Crystal record: Hf3Ti3Al2 (Pmm2)

Hf3Ti3Al2 was built from Ti3Al (Pmmn) by making a 1 + 1 superlattice of Ti and Hf (100) planes ({0001} on the underlying hexagonal axes).

Method
We optimised the atoms and lattice with plane-wave r2SCAN in VASP, keeping the symmetry. We then ran rMS-RPBEl (VASP) on the result. For comparison we relaxed it with PBEsol (VASP) and the machine-learned potential MACE-MPA-0.

Computing times, on virtual CPUs of a shared Intel Xeon server
Method | k-points | One run
r2SCAN (VASP) | 8×7×6 | not given
r2SCAN (GPAW) | 8×7×6 | 4.7 min on 8 CPUs
PBEsol (VASP) | 8×7×6 | not given
rSCAN (VASP) | 8×7×6 | not given
rMS-RPBEl (VASP) | 8×7×6 | not given
MACE-MPA-0 | n/a | under 1 s on 1 CPU
One run is the wall time to compute the 8-atom cell from scratch, at fixed geometry with those k-points, plus any analysis of its bands, orbitals and charges, which differs between methods.

rMS-RPBEl is a regularised meta-GGA “made simple”, meant for molecules on metals. The density of states is a broadened average over interpolated bands, and can be 20% or more from the value at the Fermi level itself.

Structure
The crystal is orthorhombic (Pmm2). Its primitive cell in fractional coordinates:
a, b, c = 4.798, 5.314, 5.823 Å; α, β, γ = 90°, 90°, 90°
Al 0.5 0.834 0
Al 0 0.1685 0.5
Hf 0.5 0.8545 0.5
Hf 0.5 0.3432 0.7525
Hf 0.5 0.3432 0.2475
Ti 0 0.1318 0
Ti 0 0.6624 0.757
Ti 0 0.6624 0.243

Properties
Formation energy (eV/atom): r2SCAN gives −0.230, PBEsol gives −0.211, MACE-MPA-0 gives −0.206
Volume per atom (Å³): r2SCAN gives 18.56, PBEsol gives 18.09, MACE-MPA-0 gives 18.56
Bulk modulus (GPa): MACE-MPA-0 gives 119
Density of states within 0.4 eV of E_F (states/eV per atom): r2SCAN gives 0.85, PBEsol gives 0.95, rMS-RPBEl gives 0.92

It has no band gap in r2SCAN, and the states at the Fermi level are mainly Ti d and Hf d.

Stability
At 0 K, MACE-MPA-0 finds no imaginary vibration in a supercell of 64 atoms.